Crystal record: Ag2In4Ni2Bi3Sb (C2)

This crystal was modelled from AgIn2NiBi2 (F222; itself made from AgIn2 by substitution) by replacing 25% of the Bi by Sb in an ordered pattern.

The DFT code relaxed the cell in r2SCAN, with the DFT code's soft PAW datasets, plane waves to 500 eV, Gaussian smearing of 0.1 eV. A copy was also relaxed with the hybrid HSE06 and PBEsol.

Computing times, on virtual CPUs of a shared AMD EPYC server
Method | k-points | One run
r2SCAN | 6×5×5 | 3.6 min on 1 CPU
PBEsol | 6×5×5 | 2.3 min on 1 CPU
r2SCAN+rVV10 | 6×5×5 | 2.1 min on 1 CPU
HSE06 | 6×5×5 | 2.6 min on 8 CPUs
PBEsol+DMFT (w2dynamics) | 6×6×6 | not given
One run is the wall time to compute the 12-atom cell from scratch, at fixed geometry with those k-points, plus any analysis of its bands, orbitals and charges, which differs between methods. DMFT's k-points and times are for primitive cells, which can have fewer atoms, and one run covers its bands and all the iterations of its loop.

A machine-learned potential finds that this structure, once disturbed, distorts and gains at least 22 meV per atom. The properties listed below are for a state with no moment on Ni. HSE06 tends to make a metal's bands too wide and its moments too large, so a GGA is often nearer to measurement. The density of states is a broadened average over interpolated bands, and can be 20% or more from the value at the Fermi level itself.

data_Ag2In4Ni2Bi3Sb
_symmetry_space_group_name_H-M 'C2'
_symmetry_Int_Tables_number 5
_cell_length_a 9.678
_cell_length_b 9.854
_cell_length_c 5.646
_cell_angle_alpha 90
_cell_angle_beta 90.16
_cell_angle_gamma 90
loop_
_atom_site_label
_atom_site_fract_x
_atom_site_fract_y
_atom_site_fract_z
Ni1 0.2212 0.2419 0.2365
Ag1 0.2449 0.2484 0.7473
In1 0.163 0.0022 0.495
In2 0.1642 0.4993 0.001
Sb1 0 0.1582 0
Bi1 0 0.6714 0.5
Bi2 0 0.838 0
Bi3 0 0.3487 0.5

Formation energy (eV/atom): r2SCAN gives 0.112, HSE06 gives 0.049, PBEsol gives 0.035
Volume per atom (Å³): r2SCAN gives 22.44, HSE06 gives 22.41, PBEsol gives 21.68
Density of states within 0.4 eV of E_F (states/eV per atom): r2SCAN gives 0.45, HSE06 gives 0.38, PBEsol gives 0.46

It has no band gap in r2SCAN, and the states at the Fermi level are mainly In p, Ni d and Bi p. It has none in HSE06 either. Dynamical mean-field theory (PBEsol+DMFT in w2dynamics; U = 8.5 eV and J = 0.93 eV on Ni d; a static U of 2 eV on Sb p) describes the paramagnet at 600 K. Such results depend on U and J, and some true Mott insulators stay metals. The paramagnet is a Fermi liquid. It has a mass enhancement of 1.2 and no large unscreened d moment.

At 0 K, r2SCAN finds it unstable, with imaginary vibration at the zone centre (down to 50i cm⁻¹). In r2SCAN it is unstable against its elements.